Relaxed structures: MoVS2Se2

One point defect at a time was put into MoVS2Se2: Mo-on-S antisite; V vacancy; S-on-Mo antisite. The perfect cell has 24 atoms. Its lattice was held, and the atoms relaxed.

MoVS2Se2 (P-6m2), spin-polarized, relaxed in rev-vdW-DF2 (VASP):
{"group": "P-6m2", "cell": {"a": 3.23, "c": 12.533}, "sites": [["Mo", "1a", 0, 0, 0], ["S", "2h", "1/3", "2/3", 0.1235], ["Se", "2g", 0, 0, 0.3706], ["V", "1d", "1/3", "2/3", 0.5]]}

A neutral Mo-on-S antisite in MoVS2Se2 (P-6m2), 24-atom cell, spin-polarized, relaxed in rev-vdW-DF2 (VASP):
{"group": "P3m1", "cell": {"a": 6.461, "c": 12.533}, "sites": [["Mo", "1a", 0, 0, 0.2144], ["Mo", "1c", "2/3", "1/3", 0.0107], ["Mo", "3d", 0.1653, 0.3306, 0.017], ["S", "1a", 0, 0, 0.8968], ["S", "3d", 0.0053, 0.5027, 0.8906], ["S", "3d", 0.5042, 0.0085, 0.1353], ["Se", "1c", "2/3", "1/3", 0.3516], ["Se", "1c", "2/3", "1/3", 0.6118], ["Se", "3d", 0.1661, 0.3322, 0.6077], ["Se", "3d", 0.1673, 0.3347, 0.3496], ["V", "1a", 0, 0, 0.4766], ["V", "3d", 0.5035, 0.0071, 0.4793]]}

A neutral V vacancy in MoVS2Se2 (P-6m2), 24-atom cell, spin-polarized, relaxed in rev-vdW-DF2 (VASP):
{"group": "P-6m2", "cell": {"a": 6.461, "c": 12.533}, "sites": [["Mo", "1e", "2/3", "1/3", 0], ["Mo", "3j", 0.1667, 0.3335, 0], ["S", "2g", 0, 0, 0.1235], ["S", "6n", 0.5001, 0.0003, 0.1235], ["Se", "2i", "2/3", "1/3", 0.3731], ["Se", "6n", 0.1709, 0.3419, 0.3706], ["V", "3k", 0.0066, 0.5033, 0.5]]}

A neutral S-on-Mo antisite in MoVS2Se2 (P-6m2), 24-atom cell, spin-polarized, relaxed in rev-vdW-DF2 (VASP):
{"group": "Amm2", "cell": {"a": 12.533, "b": 6.461, "c": 11.191}, "sites": [["Mo", "2a", 0, 0, 0.6712], ["Mo", "4d", 0, 0.2409, 0.4219], ["S", "2a", 0, 0, 0.102], ["S", "4c", 0.1229, 0, 0.8372], ["S", "4c", 0.1231, 0, 0.3427], ["S", "8f", 0.1251, 0.2393, 0.5881], ["Se", "4c", 0.3706, 0, 0.6696], ["Se", "4c", 0.3707, 0, 0.17], ["Se", "8f", 0.3704, 0.2499, 0.9197], ["V", "2b", 0.5, 0, 0.3368], ["V", "2b", 0.5, 0, 0.8365], ["V", "4e", 0.5, 0.2498, 0.0861]]}
